Relaxed structures: MgSiAs2

In MgSiAs2, a fraction x of the Mg atoms was replaced by Zn. Every composition used one cell of 16 atoms with 4 of these sites, and the atoms and the lattice relaxed.

Mg3ZnSi4As8 (P1), relaxed in r2SCAN (our DFT code):
16
Lattice="6.8326 -0.0022 -0.0082 -0.0027 8.1911 -0.0023 -0.0078 -0.0018 6.5752" pbc="T T T"
Zn 0.631 1.007 0.082
Mg 4.039 3.083 0.058
Si 0.493 5.135 0.08
Si 3.9 7.188 0.079
As 0.371 4.997 2.439
As 3.8 7.278 2.439
As 0.688 1.141 2.56
As 4.107 2.926 2.664
Si 6.357 3.026 3.35
Mg 2.79 5.075 3.35
Mg 6.217 7.211 3.349
Si 2.907 1.029 3.357
As 2.905 0.915 5.737
As 6.471 3.119 5.728
As 2.737 5.256 5.951
As 6.171 7.112 5.958

Mg3ZnSi4As8 (P1), relaxed in PBEsol (our DFT code):
16
Lattice="6.818 -0.0025 -0.0108 -0.0031 8.1874 -0.003 -0.0103 -0.0024 6.5579" pbc="T T T"
Zn 0.634 1.002 0.081
Mg 4.041 3.089 0.05
Si 0.494 5.136 0.078
Si 3.895 7.19 0.078
As 0.35 5.002 2.435
As 3.777 7.262 2.435
As 0.685 1.139 2.54
As 4.098 2.918 2.654
Si 2.898 1.025 3.348
Si 6.345 3.02 3.338
Mg 2.77 5.055 3.335
Mg 6.194 7.22 3.34
As 2.892 0.921 5.727
As 6.474 3.108 5.713
As 2.734 5.257 5.933
As 6.164 7.12 5.945

MgZnSi2As4 (Pc), relaxed in PBEsol (our DFT code):
{"group": "Pc", "cell": {"a": 6.528, "b": 6.799, "c": 10.36, "beta": 128.94}, "sites": [["As", "2a", 0.0397, 0.154, 0.6306], ["As", "2a", 0.2498, 0.3481, 0.3613], ["As", "2a", 0.495, 0.1976, 0.1206], ["As", "2a", 0.7628, 0.3262, 0.8877], ["Mg", "2a", 0.6333, 0.1593, 0.6222], ["Si", "2a", 0.1375, 0.1806, 0.1262], ["Si", "2a", 0.3847, 0.3262, 0.8732], ["Zn", "2a", 0.8915, 0.3412, 0.3783]]}

MgZnSi2As4 (Pc), relaxed in LDA (VASP):
{"group": "Pc", "cell": {"a": 6.492, "b": 6.764, "c": 10.291, "beta": 129.0}, "sites": [["As", "2a", 0.0376, 0.1547, 0.6295], ["As", "2a", 0.2494, 0.3474, 0.3622], ["As", "2a", 0.4967, 0.1962, 0.1214], ["As", "2a", 0.763, 0.328, 0.887], ["Mg", "2a", 0.6339, 0.1597, 0.6225], ["Si", "2a", 0.1375, 0.1803, 0.1262], ["Si", "2a", 0.3847, 0.3268, 0.8731], ["Zn", "2a", 0.8913, 0.3404, 0.3781]]}

MgZn3Si4As8 (P1), relaxed in PBEsol (our DFT code):
16
Lattice="6.7628 0.0009 -0.0054 0.0012 7.9584 -0.0058 -0.0052 -0.0047 6.4835" pbc="T T T"
Zn 0.621 0.999 0.075
Zn 3.993 2.994 0.078
Si 0.523 4.953 0.077
Si 3.871 6.951 0.071
As 0.526 4.875 2.442
As 3.727 7.001 2.432
As 0.663 1.105 2.519
As 4.026 2.96 2.53
Si 2.871 1.043 3.306
Si 6.264 2.975 3.301
Zn 2.779 4.926 3.334
Mg 6.141 6.989 3.307
As 2.898 0.964 5.693
As 6.27 3.002 5.686
As 2.763 4.99 5.777
As 6.139 6.913 5.889

ZnSiAs2 (Pna21), relaxed in r2SCAN (our DFT code):
{"group": "Pna2_1", "cell": {"a": 6.739, "b": 7.892, "c": 6.464}, "sites": [["As", "4a", 0.072, 0.6204, 0.3791], ["As", "4a", 0.0925, 0.1295, 0.3932], ["Si", "4a", 0.0755, 0.6264, 0.0113], ["Zn", "4a", 0.0892, 0.1237, 0.0135]]}

ZnSiAs2 (Pna21), relaxed in PBEsol (our DFT code):
{"group": "Pna2_1", "cell": {"a": 6.722, "b": 7.866, "c": 6.443}, "sites": [["As", "4a", 0.0724, 0.6217, 0.3801], ["As", "4a", 0.0916, 0.1282, 0.3922], ["Si", "4a", 0.0757, 0.6265, 0.0112], ["Zn", "4a", 0.0896, 0.1235, 0.0136]]}

ZnSiAs2 (Pna21), relaxed in LDA (VASP):
{"group": "Pna2_1", "cell": {"a": 6.684, "b": 7.811, "c": 6.405}, "sites": [["As", "4a", 0.0738, 0.6226, 0.3812], ["As", "4a", 0.0908, 0.1274, 0.3911], ["Si", "4a", 0.0761, 0.6264, 0.0113], ["Zn", "4a", 0.089, 0.1234, 0.0135]]}
